Relaxed structures: Mo

One point defect at a time was put into pure Mo: Mo vacancy; Mo interstitial; N interstitial. The perfect cell has 32 atoms. Its lattice was held, and the atoms relaxed.

A neutral Mo vacancy in Mo (Im-3m), 32-atom cell, relaxed in PBEsol:
{"group": "Fm-3m", "cell": {"a": 12.516}, "sites": [["Mo", "4b", 0, 0, 0.5], ["Mo", "8c", 0.25, 0.25, 0.25], ["Mo", "24d", 0, 0.25, 0.25], ["Mo", "24e", 0, 0, 0.2476], ["Mo", "32f", 0.1244, 0.1244, 0.1244], ["Mo", "32f", 0.1246, 0.1246, 0.3754]]}

A neutral Mo interstitial in Mo (Im-3m), 32-atom cell, relaxed in PBEsol:
{"group": "C2/m", "cell": {"a": 15.329, "b": 8.85, "c": 8.85, "beta": 125.26}, "sites": [["Mo", "2a", 0, 0, 0], ["Mo", "2c", 0, 0, 0.5], ["Mo", "2d", 0, 0.5, 0.5], ["Mo", "4e", 0.25, 0.25, 0], ["Mo", "4f", 0.25, 0.25, 0.5], ["Mo", "4i", 0.0361, 0.5, 0.9213], ["Mo", "4i", 0.1205, 0, 0.3771], ["Mo", "4i", 0.1222, 0, 0.8717], ["Mo", "4i", 0.1373, 0.5, 0.3922], ["Mo", "4i", 0.1581, 0.5, 0.8536], ["Mo", "4i", 0.2354, 0, 0.258], ["Mo", "4i", 0.2494, 0, 0.7511], ["Mo", "8j", 0, 0.2456, 0.7426], ["Mo", "8j", 0.1221, 0.2516, 0.1254], ["Mo", "8j", 0.1269, 0.2475, 0.6244]]}

A neutral N interstitial in Mo (Im-3m), 32-atom cell, relaxed in PBEsol:
{"group": "I4/mmm", "cell": {"a": 8.85, "c": 12.516}, "sites": [["Mo", "4e", 0, 0, 0.1183], ["Mo", "4e", 0, 0, 0.3463], ["Mo", "8g", 0, 0.5, 0.1236], ["Mo", "8i", 0, 0.2536, 0], ["Mo", "8j", 0, 0.2435, 0.5], ["Mo", "16m", 0.2499, 0.2499, 0.3741], ["Mo", "16n", 0, 0.2539, 0.2466], ["N", "2b", 0, 0, 0.5]]}
